Relaxed structures: Cu3Ga

In Cu3Ga, every Cu atom was replaced by Al or Sn. Each began in the structure of Cu3Ga, and the atoms and the lattice relaxed within its symmetry.

Cu3Ga (Pm-3m), relaxed in AM05 (VASP):
{"group": "Pm-3m", "cell": {"a": 3.637}, "sites": [["Cu", "3c", 0, 0.5, 0.5], ["Ga", "1a", 0, 0, 0]]}

Cu3Ga (Pm-3m), relaxed in vdW-DF3-opt1 (Quantum ESPRESSO):
{"group": "Pm-3m", "cell": {"a": 3.647}, "sites": [["Cu", "3c", 0, 0.5, 0.5], ["Ga", "1a", 0, 0, 0]]}

Cu3Ga (Pm-3m), relaxed in HISS (our DFT code):
{"group": "Pm-3m", "cell": {"a": 3.68}, "sites": [["Cu", "3c", 0, 0.5, 0.5], ["Ga", "1a", 0, 0, 0]]}

Cu3Ga (Pm-3m), relaxed in HSE06 (our DFT code):
{"group": "Pm-3m", "cell": {"a": 3.692}, "sites": [["Cu", "3c", 0, 0.5, 0.5], ["Ga", "1a", 0, 0, 0]]}

Al3Ga (Pm-3m), relaxed in r2SCAN (our DFT code):
{"group": "Pm-3m", "cell": {"a": 4.011}, "sites": [["Al", "3c", 0, 0.5, 0.5], ["Ga", "1a", 0, 0, 0]]}

Al3Ga (Pm-3m), relaxed in PBEsol (our DFT code):
{"group": "Pm-3m", "cell": {"a": 4.03}, "sites": [["Al", "3c", 0, 0.5, 0.5], ["Ga", "1a", 0, 0, 0]]}

Al3Ga (Pm-3m), relaxed in AM05 (VASP):
{"group": "Pm-3m", "cell": {"a": 4.02}, "sites": [["Al", "3c", 0, 0.5, 0.5], ["Ga", "1a", 0, 0, 0]]}

Al3Ga (Pm-3m), relaxed in vdW-DF3-opt1 (Quantum ESPRESSO):
{"group": "Pm-3m", "cell": {"a": 4.052}, "sites": [["Al", "3c", 0, 0.5, 0.5], ["Ga", "1a", 0, 0, 0]]}

Al3Ga (Pm-3m), relaxed in HISS (our DFT code):
{"group": "Pm-3m", "cell": {"a": 4.026}, "sites": [["Al", "3c", 0, 0.5, 0.5], ["Ga", "1a", 0, 0, 0]]}

Al3Ga (Pm-3m), relaxed in HSE06 (our DFT code):
{"group": "Pm-3m", "cell": {"a": 4.047}, "sites": [["Al", "3c", 0, 0.5, 0.5], ["Ga", "1a", 0, 0, 0]]}

Sn3Ga (Pm-3m), relaxed in r2SCAN (our DFT code):
{"group": "Pm-3m", "cell": {"a": 4.657}, "sites": [["Ga", "1a", 0, 0, 0], ["Sn", "3c", 0, 0.5, 0.5]]}

Sn3Ga (Pm-3m), relaxed in PBEsol (our DFT code):
{"group": "Pm-3m", "cell": {"a": 4.615}, "sites": [["Ga", "1a", 0, 0, 0], ["Sn", "3c", 0, 0.5, 0.5]]}

Sn3Ga (Pm-3m), relaxed in AM05 (VASP):
{"group": "Pm-3m", "cell": {"a": 4.609}, "sites": [["Ga", "1a", 0, 0, 0], ["Sn", "3c", 0, 0.5, 0.5]]}

Sn3Ga (Pm-3m), relaxed in vdW-DF3-opt1 (Quantum ESPRESSO):
{"group": "Pm-3m", "cell": {"a": 4.648}, "sites": [["Ga", "1a", 0, 0, 0], ["Sn", "3c", 0, 0.5, 0.5]]}

Sn3Ga (Pm-3m), relaxed in HISS (our DFT code):
{"group": "Pm-3m", "cell": {"a": 4.657}, "sites": [["Ga", "1a", 0, 0, 0], ["Sn", "3c", 0, 0.5, 0.5]]}

Sn3Ga (Pm-3m), relaxed in HSE06 (our DFT code):
{"group": "Pm-3m", "cell": {"a": 4.671}, "sites": [["Ga", "1a", 0, 0, 0], ["Sn", "3c", 0, 0.5, 0.5]]}

Sn3Ga (Pm-3m), held on the lattice of Cu3Ga, relaxed in r2SCAN (our DFT code):
{"group": "Pm-3m", "cell": {"a": 3.649}, "sites": [["Ga", "1a", 0, 0, 0], ["Sn", "3c", 0, 0.5, 0.5]]}

Sn3Ga (Pm-3m), held on the lattice of Cu3Ga, relaxed in PBEsol (our DFT code):
{"group": "Pm-3m", "cell": {"a": 3.636}, "sites": [["Ga", "1a", 0, 0, 0], ["Sn", "3c", 0, 0.5, 0.5]]}

Sn3Ga (Pm-3m), held on the lattice of Cu3Ga, relaxed in AM05 (VASP):
{"group": "Pm-3m", "cell": {"a": 3.637}, "sites": [["Ga", "1a", 0, 0, 0], ["Sn", "3c", 0, 0.5, 0.5]]}

Sn3Ga (Pm-3m), held on the lattice of Cu3Ga, relaxed in vdW-DF3-opt1 (Quantum ESPRESSO):
{"group": "Pm-3m", "cell": {"a": 3.647}, "sites": [["Ga", "1a", 0, 0, 0], ["Sn", "3c", 0, 0.5, 0.5]]}

Sn3Ga (Pm-3m), held on the lattice of Cu3Ga, relaxed in HISS (our DFT code):
{"group": "Pm-3m", "cell": {"a": 3.68}, "sites": [["Ga", "1a", 0, 0, 0], ["Sn", "3c", 0, 0.5, 0.5]]}

Sn3Ga (Pm-3m), held on the lattice of Cu3Ga, relaxed in HSE06 (our DFT code):
{"group": "Pm-3m", "cell": {"a": 3.692}, "sites": [["Ga", "1a", 0, 0, 0], ["Sn", "3c", 0, 0.5, 0.5]]}
